Relaxed structures: Hf2ZrTiO8

In Hf2ZrTiO8, one Hf atom in 4 (site 1 of 2) was replaced by Nb, In or Ta. All runs used one cell of 24 atoms, in which the atoms and the lattice relaxed.

Hf2ZrTiO8 (Pm), relaxed in PBEsol (GPAW):
{"group": "Pm", "cell": {"a": 5.703, "b": 3.395, "c": 7.301, "beta": 109.72}, "sites": [["Hf", "1a", 0.0363, 0, 0.0535], ["Hf", "1b", 0.9693, 0.5, 0.4504], ["O", "1a", 0.1737, 0, 0.3573], ["O", "1a", 0.4147, 0, 0.0819], ["O", "1a", 0.6629, 0, 0.8385], ["O", "1a", 0.893, 0, 0.5767], ["O", "1b", 0.0904, 0.5, 0.915], ["O", "1b", 0.3318, 0.5, 0.6471], ["O", "1b", 0.5848, 0.5, 0.4365], ["O", "1b", 0.8395, 0.5, 0.1484], ["Ti", "1a", 0.5349, 0, 0.5533], ["Zr", "1b", 0.4686, 0.5, 0.9416]]}

Nb substituting for Hf (site 1 of 2) in Hf2ZrTiO8 (Pm), 1 in 4, spin-polarized, relaxed in PBEsol (GPAW):
24
Lattice="-2.2124 3.3797 5.2525 -2.2124 -3.3797 5.2525 7.2619 0 0.433" pbc="T T T"
Nb 0.318 0 0.225
O 2.12 0 1.031
O -0.29 0 2.174
Ti 2.804 0 3.073
O 1.822 -1.666 3.274
O 1.822 1.666 3.274
O 4.667 0 3.844
O -0.783 -1.705 4.463
O -0.783 1.705 4.463
O 2.287 0 5.017
Hf 1.134 -1.675 5.286
Hf 1.134 1.675 5.286
Hf -1.891 0 5.424
O 4.28 -1.765 6.104
O 4.28 1.765 6.104
O -0.013 0 6.278
O 1.745 -1.678 7.292
O 1.745 1.678 7.292
O -2.575 0 7.387
Zr 3.578 -1.693 8.127
Zr 3.578 1.693 8.127
Ti 0.62 0 8.311
O 2.454 0 9.167
O -0.009 0 10.234

In substituting for Hf (site 1 of 2) in Hf2ZrTiO8 (Pm), 1 in 4, spin-polarized, relaxed in PBEsol (GPAW):
24
Lattice="-2.2538 3.4086 5.274 -2.2538 -3.4086 5.274 7.3196 0 0.4021" pbc="T T T"
In 0.327 0 0.142
O 2.267 0 1.031
O -0.36 0 2.306
Ti 2.851 0 3.018
O 1.897 -1.692 3.254
O 1.897 1.692 3.254
O 4.614 0 3.861
O -0.781 -1.607 4.467
O -0.781 1.607 4.467
O 2.206 0 4.956
Hf 1.12 -1.707 5.288
Hf 1.12 1.707 5.288
Hf -1.94 0 5.521
O 4.221 -1.699 6.157
O 4.221 1.699 6.157
O -0.023 0 6.368
O 1.731 -1.75 7.271
O 1.731 1.75 7.271
O -2.591 0 7.524
Zr 3.563 -1.697 8.138
Zr 3.563 1.697 8.138
Ti 0.576 0 8.307
O 2.376 0 9.032
O -0.059 0 10.183

Ta substituting for Hf (site 1 of 2) in Hf2ZrTiO8 (Pm), 1 in 4, spin-polarized, relaxed in PBEsol (GPAW):
24
Lattice="-2.2071 3.3773 5.2531 -2.2071 -3.3773 5.2531 7.2756 0 0.4463" pbc="T T T"
Ta 0.329 0 0.22
O 2.129 0 1.026
O -0.287 0 2.16
Ti 2.815 0 3.091
O 1.811 -1.659 3.282
O 1.811 1.659 3.282
O 4.699 0 3.859
O -0.778 -1.732 4.466
O -0.778 1.732 4.466
O 2.318 0 5.047
Hf 1.152 -1.671 5.292
Hf 1.152 1.671 5.292
Hf -1.884 0 5.422
O 4.301 -1.763 6.114
O 4.301 1.763 6.114
O -0.007 0 6.257
O 1.757 -1.669 7.308
O 1.757 1.669 7.308
O -2.573 0 7.378
Zr 3.589 -1.688 8.138
Zr 3.589 1.688 8.138
Ti 0.628 0 8.324
O 2.49 0 9.191
O 0.019 0 10.256
